Relaxed structures: Au

Films of Au were cut with (001), (110), (111) or (311) faces. Each has the bulk's composition, and bare surfaces. The in-plane lattice was held at the bulk's, and all atoms relaxed.

The (001) surface of Au (Fm-3m), 14.6 Å film, relaxed in PBE (GPAW):
7
Lattice="2.9522 0 0 0 2.9522 0 0 0 25.5253" pbc="T T F"
Au 1.476 1.476 6.512
Au 0 0 8.577
Au 1.476 1.476 10.667
Au 0 0 12.763
Au 1.476 1.476 14.858
Au 0 0 16.948
Au 1.476 1.476 19.013

The (110) surface of Au (Fm-3m), 13.3 Å film, relaxed in PBE (GPAW):
9
Lattice="2.9522 0 0 0 4.1751 0 0 0 24.809" pbc="T T F"
Au 1.476 2.088 6.607
Au 0 0 7.9
Au 1.476 2.088 9.481
Au 0 0 10.924
Au 1.476 2.088 12.404
Au 0 0 13.885
Au 1.476 2.088 15.328
Au 0 0 16.909
Au 1.476 2.088 18.202

The (111) surface of Au (Fm-3m), 14.5 Å film, relaxed in PBE (GPAW):
6
Lattice="2.9522 0 0 -1.4761 2.5567 0 0 0 25.0525" pbc="T T F"
Au 0 1.704 6.473
Au 1.476 0.852 8.909
Au 0 0 11.316
Au 0 1.704 13.737
Au 1.476 0.852 16.143
Au 0 0 18.579

The (311) surface of Au (Fm-3m), 13.8 Å film, relaxed in PBE (GPAW):
11
Lattice="5.1134 0 0 -0.8522 2.8266 0 0 0 25.5884" pbc="T T F"
Au 1.805 2.086 6.656
Au 4.356 1.313 7.627
Au 1.668 0.503 9.058
Au 3.386 2.563 10.252
Au 0.839 1.795 11.541
Au 3.409 1.028 12.794
Au 0.866 0.261 14.047
Au 2.58 2.32 15.337
Au 0.037 1.553 16.531
Au 2.462 0.742 17.961
Au 4.161 2.796 18.932
